Relaxed structures: Pb4SnS3Te2

In Pb4SnS3Te2, one S atom in 9 (site 1 of 3) was replaced by Br or Sb. All runs used one cell of 30 atoms, in which the atoms and the lattice relaxed.

Pb4SnS3Te2 (Fmm2), relaxed in r2SCAN:
{"group": "Fmm2", "cell": {"a": 6.178, "b": 6.196, "c": 30.899}, "sites": [["Pb", "4a", 0, 0, 0.1889], ["Pb", "4a", 0, 0, 0.4034], ["Pb", "4a", 0, 0, 0.5937], ["Pb", "4a", 0, 0, 0.998], ["S", "4a", 0, 0, 0.0953], ["S", "4a", 0, 0, 0.5026], ["S", "4a", 0, 0, 0.903], ["Sn", "4a", 0, 0, 0.8073], ["Te", "4a", 0, 0, 0.3027], ["Te", "4a", 0, 0, 0.7052]]}

Pb4SnS3Te2 (Fmm2), relaxed in PBE:
{"group": "Fmm2", "cell": {"a": 6.213, "b": 6.233, "c": 31.032}, "sites": [["Pb", "4a", 0, 0, 0.189], ["Pb", "4a", 0, 0, 0.4035], ["Pb", "4a", 0, 0, 0.594], ["Pb", "4a", 0, 0, 0.9985], ["S", "4a", 0, 0, 0.0951], ["S", "4a", 0, 0, 0.502], ["S", "4a", 0, 0, 0.9026], ["Sn", "4a", 0, 0, 0.8083], ["Te", "4a", 0, 0, 0.3021], ["Te", "4a", 0, 0, 0.7049]]}

Br substituting for S (site 1 of 3) in Pb4SnS3Te2 (Fmm2), 1 in 9, relaxed in r2SCAN:
30
Lattice="4.4173 4.4173 0 4.393 -8.8103 0 -2.2087 -2.2087 -15.5246" pbc="T T T"
Pb 2.19 -6.607 -15.521
S -0.008 -4.409 -15.463
Pb -2.206 -2.211 -15.521
S 4.385 -8.803 -15.442
S 4.409 -4.409 -15.442
Pb 2.201 -2.201 -15.308
Pb -0.008 -4.409 -12.658
Pb 4.339 -8.757 -12.621
Pb 4.455 -4.455 -12.621
S 2.205 -6.623 -12.522
S 6.589 -6.589 -12.522
S 2.201 -2.201 -12.522
Pb 2.217 -6.635 -9.623
Pb 6.577 -6.577 -9.623
Pb 2.201 -2.201 -9.618
Te 4.409 0.008 -9.302
Te 4.392 -4.392 -9.181
Te 0.009 -0.009 -9.181
Sn 4.409 0.008 -6.329
Sn 4.388 -8.806 -6.059
Te 2.192 -6.609 -6.128
Sn 4.406 -4.406 -6.059
Te 2.201 -2.201 -6.136
Te 2.209 2.208 -6.128
S 4.39 -8.808 -2.99
Pb 6.416 -6.416 -2.966
S 4.404 -4.404 -2.99
Pb 6.796 -2.378 -2.966
Pb 2.201 -2.201 -2.984
Br 4.409 0.008 -3.018

Br substituting for S (site 1 of 3) in Pb4SnS3Te2 (Fmm2), 1 in 9, relaxed in PBE:
30
Lattice="4.4446 4.4446 0 4.4191 -8.8637 0 -2.2223 -2.2223 -15.5875" pbc="T T T"
Pb 2.208 -6.652 -15.572
Pb 6.639 -6.639 -15.572
S 4.411 -8.856 -15.521
S -0.008 -4.436 -15.543
S 4.436 -4.435 -15.521
Pb 2.214 -2.214 -15.372
Pb 4.368 -8.813 -12.658
Pb 4.478 -4.478 -12.658
Pb -0.008 -4.436 -12.704
S 2.218 -6.662 -12.58
S 6.629 -6.629 -12.58
S 2.214 -2.214 -12.573
Pb 2.231 -6.676 -9.653
Pb 6.616 -6.616 -9.653
Pb 2.214 -2.214 -9.642
Te 4.436 0.008 -9.353
Te 4.419 -4.419 -9.223
Te 0.009 -0.009 -9.223
Sn 4.436 0.008 -6.349
Te 2.204 -6.649 -6.168
Te 2.214 -2.214 -6.172
Te 2.224 2.221 -6.168
Sn 4.415 -8.859 -6.054
Sn 4.432 -4.432 -6.054
Pb 6.452 -6.452 -2.973
S 4.427 -4.427 -3.016
Pb 6.839 -2.394 -2.973
Pb 2.214 -2.214 -2.987
S 0.001 -0.001 -3.016
Br 4.436 0.008 -3.043

Sb substituting for S (site 1 of 3) in Pb4SnS3Te2 (Fmm2), 1 in 9, relaxed in r2SCAN:
30
Lattice="4.3876 4.3876 0 4.3949 -8.7826 0 -2.1938 -2.1938 -15.7197" pbc="T T T"
Pb 2.19 -6.578 -15.599
Pb 2.196 -2.196 -15.575
Pb 2.202 2.186 -15.599
S 2.195 -6.583 -12.857
S 2.197 2.19 -12.857
Pb 4.392 -8.779 -12.729
Pb 0.002 -4.39 -12.726
Pb 4.396 -4.396 -12.729
S 2.196 -2.196 -12.728
Te 4.387 -8.775 -9.613
Te 4.4 -4.4 -9.613
Pb 2.196 -2.196 -9.618
Te 4.39 -0.002 -9.6
Pb 2.201 -6.589 -9.401
Pb 6.587 -6.587 -9.401
Te 2.196 -2.196 -6.365
Te 2.193 -6.581 -6.251
Te 2.199 2.188 -6.251
Sn 4.39 -0.002 -6.115
Sn 4.362 -4.362 -5.847
Sn 0.031 -0.031 -5.847
S 4.328 -4.328 -3.245
S 0.065 -0.065 -3.245
Sb 4.39 -0.002 -3.171
Pb 6.565 -6.565 -2.887
Pb 2.196 -2.196 -2.892
Pb 6.61 -2.222 -2.887
S 6.581 -2.193 -0.055
S 2.199 2.188 -0.055
S 2.196 -2.196 -0.037

Sb substituting for S (site 1 of 3) in Pb4SnS3Te2 (Fmm2), 1 in 9, relaxed in PBE:
30
Lattice="4.4183 4.4183 0 4.4186 -8.8368 0 -2.2091 -2.2091 -15.6191" pbc="T T T"
S 4.404 -8.822 -15.617
S 0 -4.418 -15.596
S 4.433 -4.433 -15.617
Pb 2.213 -6.631 -15.539
Pb 6.624 -6.624 -15.539
Pb 2.209 -2.209 -15.525
S 2.21 -6.628 -12.694
S 6.627 -6.627 -12.694
Pb 0 -4.418 -12.647
Pb 4.41 -4.41 -12.617
S 2.209 -2.209 -12.597
Pb 0.009 -0.009 -12.617
Pb 2.217 -6.635 -9.566
Pb 6.62 -6.62 -9.566
Pb 2.209 -2.209 -9.619
Te 4.416 -8.835 -9.386
Te 4.421 -4.421 -9.386
Te 4.418 0 -9.422
Te 2.205 -6.623 -6.251
Te 2.209 -2.209 -6.283
Te 2.213 2.205 -6.251
Sn 4.418 0 -6.137
Sn 4.397 -4.397 -5.86
Sn 0.021 -0.021 -5.86
S 4.371 -4.371 -3.163
S 0.048 -0.048 -3.163
Sb 4.418 0 -3.137
Pb 6.591 -6.591 -2.933
Pb 2.209 -2.209 -2.928
Pb 6.664 -2.246 -2.933
